Relaxed structures: PtZn8

Biaxial strain was applied to PtZn8 in the (001) plane. Positive strain is tensile. The atoms and the rest of the lattice relaxed, so that the only stress is the imposed one.

PtZn8 (I4/mmm), -1% biaxial strain in the (001) plane, relaxed in r2SCAN (VASP):
{"group": "I4/mmm", "cell": {"a": 8.082, "c": 3.837}, "sites": [["Pt", "2a", 0, 0, 0], ["Zn", "8h", 0.1667, 0.1667, 0.5], ["Zn", "8i", 0, 0.3346, 0]]}

PtZn8 (I4/mmm), -1% biaxial strain in the (001) plane, relaxed in PBEsol (VASP):
{"group": "I4/mmm", "cell": {"a": 8.053, "c": 3.818}, "sites": [["Pt", "2a", 0, 0, 0], ["Zn", "8h", 0.1668, 0.1668, 0.5], ["Zn", "8i", 0, 0.3348, 0]]}

PtZn8 (I4/mmm), +1% biaxial strain in the (001) plane, relaxed in r2SCAN (VASP):
{"group": "I4/mmm", "cell": {"a": 8.245, "c": 3.734}, "sites": [["Pt", "2a", 0, 0, 0], ["Zn", "8h", 0.1667, 0.1667, 0.5], ["Zn", "8i", 0, 0.3337, 0]]}

PtZn8 (I4/mmm), +1% biaxial strain in the (001) plane, relaxed in PBEsol (VASP):
{"group": "I4/mmm", "cell": {"a": 8.216, "c": 3.716}, "sites": [["Pt", "2a", 0, 0, 0], ["Zn", "8h", 0.1668, 0.1668, 0.5], ["Zn", "8i", 0, 0.3335, 0]]}

PtZn8 (I4/mmm), +2% biaxial strain in the (001) plane, relaxed in r2SCAN (VASP):
{"group": "I4/mmm", "cell": {"a": 8.327, "c": 3.694}, "sites": [["Pt", "2a", 0, 0, 0], ["Zn", "8h", 0.1665, 0.1665, 0.5], ["Zn", "8i", 0, 0.3332, 0]]}

PtZn8 (I4/mmm), +2% biaxial strain in the (001) plane, relaxed in PBEsol (VASP):
{"group": "I4/mmm", "cell": {"a": 8.297, "c": 3.677}, "sites": [["Pt", "2a", 0, 0, 0], ["Zn", "8h", 0.1666, 0.1666, 0.5], ["Zn", "8i", 0, 0.3331, 0]]}

PtZn8 (I4/mmm), +2% biaxial strain in the (001) plane, other dimensions held, relaxed in r2SCAN (VASP):
{"group": "I4/mmm", "cell": {"a": 8.327, "c": 3.786}, "sites": [["Pt", "2a", 0, 0, 0], ["Zn", "8h", 0.1656, 0.1656, 0.5], ["Zn", "8i", 0, 0.3327, 0]]}

PtZn8 (I4/mmm), +2% biaxial strain in the (001) plane, other dimensions held, relaxed in PBEsol (VASP):
{"group": "I4/mmm", "cell": {"a": 8.297, "c": 3.767}, "sites": [["Pt", "2a", 0, 0, 0], ["Zn", "8h", 0.1658, 0.1658, 0.5], ["Zn", "8i", 0, 0.3327, 0]]}
